Computed properties of Mg3ZnW4N8 (C2/m)

Mg3ZnW4N8 was modelled from MgMoN2 (P63/mmc) by replacing Mo by W, then replacing 25% of the Mg by Zn in an ordered pattern.

How was it computed?
r2SCAN: meta-GGA DFT (VASP), gave the structure
G0W0@r2SCAN: many-body GW (VASP), at the r2SCAN geometry

Computing times, on virtual CPUs of a shared Intel Xeon server
Method | k-points | One run
r2SCAN (VASP) | 8×8×8 | 4.6 min on 16 CPUs
HSE06 (VASP) | 4×4×4 | 35 min on 16 CPUs
G0W0@r2SCAN (VASP) | 4×4×4 | 66 min on 16 CPUs
evGW0@r2SCAN (VASP) | 3×3×3 | 36 min on 16 CPUs
One run is the wall time to compute the 16-atom cell from scratch, at fixed geometry with those k-points, plus any analysis of its bands, orbitals and charges, which differs between methods.

The G0W0@r2SCAN k-mesh misses a band edge, which was reached by a step of 0.32 eV along the r2SCAN bands. Spin-orbit coupling is left out of the properties listed below, though the crystal holds W.

What does the calculation predict?
Property | Method and value
Band gap (eV) | r2SCAN gives 0.90, G0W0@r2SCAN gives 1.27
Formation energy (eV/atom) | r2SCAN gives −0.940
Volume per atom (Å³) | r2SCAN gives 9.75
Harmonic-mean electron mass (m_e) | r2SCAN gives 0.715

In r2SCAN the gap is indirect; the valence edge is mainly W d and N p. The self-consistent evGW0@r2SCAN in the program VASP gives a band gap of 1.32 eV.

What is known of its stability?
At 0 K, the machine-learned potential PET-OMAD-S finds no imaginary vibration in a supercell of 64 atoms.

Where are the atoms?
The crystal is monoclinic (C2/m). Its primitive cell in POSCAR format:
Mg3ZnW4N8
1.0
-1.4565 -2.5227 0
4.3664 -2.5209 0.0007
-2.9102 -0.0016 10.6233
N Zn Mg W
8 1 3 4
Direct
0.187 0.1463 0.626
0.6871 0.6462 0.6258
0.813 0.8537 0.374
0.3129 0.3538 0.3742
0.9359 0.7305 0.1282
0.4353 0.232 0.1294
0.0641 0.2695 0.8718
0.5647 0.768 0.8706
0 0 0
0.5 0.5 0
0.75 0.25 0.4999
0.25 0.75 0.5001
0.3743 0.9589 0.2513
0.8741 0.4596 0.2517
0.6257 0.0411 0.7487
0.1259 0.5404 0.7483